Crystal record: TaWTiN3 (Cm)

TaWTiN3 was modelled from TaWMoN3 (Cm; itself made from WN by substitution) by replacing Mo by Ti.

Method
The geometry is from PBE (Quantum ESPRESSO, 50 Ry cutoff) under symmetry constraints. Values from the machine-learned potential PET-MAD-S 1.6 follow a separate relaxation.

Computing times, on virtual CPUs of a shared server
Method | k-points | One run
PBE (Quantum ESPRESSO) | 14×14×7 | 2.1 min on 8 CPUs
PET-MAD-S 1.6 | n/a | under 1 s on 1 CPU
One run is the wall time to compute the 6-atom cell from scratch, at fixed geometry with those k-points, plus any analysis of its bands, orbitals and charges, which differs between methods.

The density of states is a broadened average over interpolated bands, and can be 20% or more from the value at the Fermi level itself. The orbitals' densities at the program's own Fermi level add up to more than the PBE density of states. Two such values in three are over 10% too low, and some by half.

Structure
data_TaWTiN3
_symmetry_space_group_name_H-M 'Cm'
_symmetry_Int_Tables_number 8
_cell_length_a 7.561
_cell_length_b 2.9
_cell_length_c 5.754
_cell_angle_alpha 90
_cell_angle_beta 102.1
_cell_angle_gamma 90
loop_
_atom_site_label
_atom_site_fract_x
_atom_site_fract_y
_atom_site_fract_z
N1 0.5534 0 0.8889
N2 0.2242 0 0.5594
N3 0.8892 0 0.2192
Ti1 0.1671 0 0.1649
Ta1 0.4977 0 0.497
W1 0.8351 0 0.8372

Stability
At 0 K, PET-MAD-S 1.6 finds no imaginary vibration in a supercell of 48 atoms.

Properties
Property | PBE | PET-MAD-S 1.6
Formation energy (eV/atom) | −1.065 | −1.255
Volume per atom (Å³) | 10.28 | 10.16
Bulk modulus (GPa) | n/a | 290
Density of states at E_F (states/eV per atom) | 0.09 | n/a

It has no band gap in PBE, and the states at the Fermi level are mainly Ti d, W d and Ta d.